LiLuTe2 (P3m1)

This crystal was derived from LiYTe2 (P3m1) by replacing Y by Lu.

We optimised the atoms and lattice with plane-wave PBEsol in VASP, keeping the symmetry. For comparison we relaxed it with the hybrid HSE06 (VASP) and the machine-learned potential PET-OMat-S.

Computing times, on virtual CPUs of a shared Intel Xeon server
Method | k-points | One run
PBEsol (VASP) | 8×8×4 | 36 s on 1 CPU
r2SCAN (VASP) | 8×8×4 | 2.1 min on 1 CPU
DD-r2SCANH (VASP) | 4×4×2 | 4.4 min on 1 CPU
HSE06 (VASP) | 4×4×2 | 1.7 min on 4 CPUs
PET-OMat-S | n/a | under 1 s on 1 CPU
One run is the wall time to compute the 4-atom cell from scratch, at fixed geometry with those k-points, plus any analysis of its bands, orbitals and charges, which differs between methods. One run of DD-r2SCANH (VASP) leaves out the run for its permittivity. Semilocal runs correct the energies, forces and stresses of HSE06 (VASP) for a coarse k-mesh, and a single run's time leaves them out.

Spin-orbit coupling is left out of the properties listed below, though the crystal holds Te. For the thermal conductivity, force constants were fitted to randomly displaced supercells, with k-meshes of their own, for the phonons' Boltzmann equation with three-phonon, four-phonon and isotope scattering. The crystal is perfect, ordered and at its 0 K volume, and conduction and scattering by electrons are left out. With r2SCAN or PBEsol, half of about 90 measured crystals came within a fifth and nine in ten within a factor of 2, not counting the softest and most anharmonic, for which no value is given. Where no program gave Born charges under r2SCAN, PBEsol's were used, which in eleven tests changed a value by up to 4%. A learned potential lacks long-range dipole forces, and is typically 10 to 25% from DFT. The HSE06 k-mesh is coarse, which can put its gap about 0.05 eV off.

Trigonal, P3m1 (No. 156), with a = 4.268 Å, c = 7.430 Å
Li 1a (0, 0, 0.998)
Lu 1b (1/3, 2/3, 0.413)
Te 1a (0, 0, 0.633), 1c (2/3, 1/3, 0.169)

At 0 K, PBEsol finds no imaginary vibration at the zone centre.

Property | PBEsol | HSE06 | PET-OMat-S
Band gap (eV) | 1.14 | 2.09 | n/a
Formation energy (eV/atom) | −1.197 | −1.442 | −1.245
Volume per atom (Å³) | 29.30 | 30.47 | 30.67
Mean lattice thermal conductivity at 300 K (W/(m K)) | 3.41 | n/a | 2.72
Mean static permittivity | 14.0 | n/a | n/a

In PBEsol the gap is indirect; the valence edge is mainly Te p; the conduction edge is mainly Lu d. TM in the program VASP has no result, as its relaxation didn't settle in 14 steps.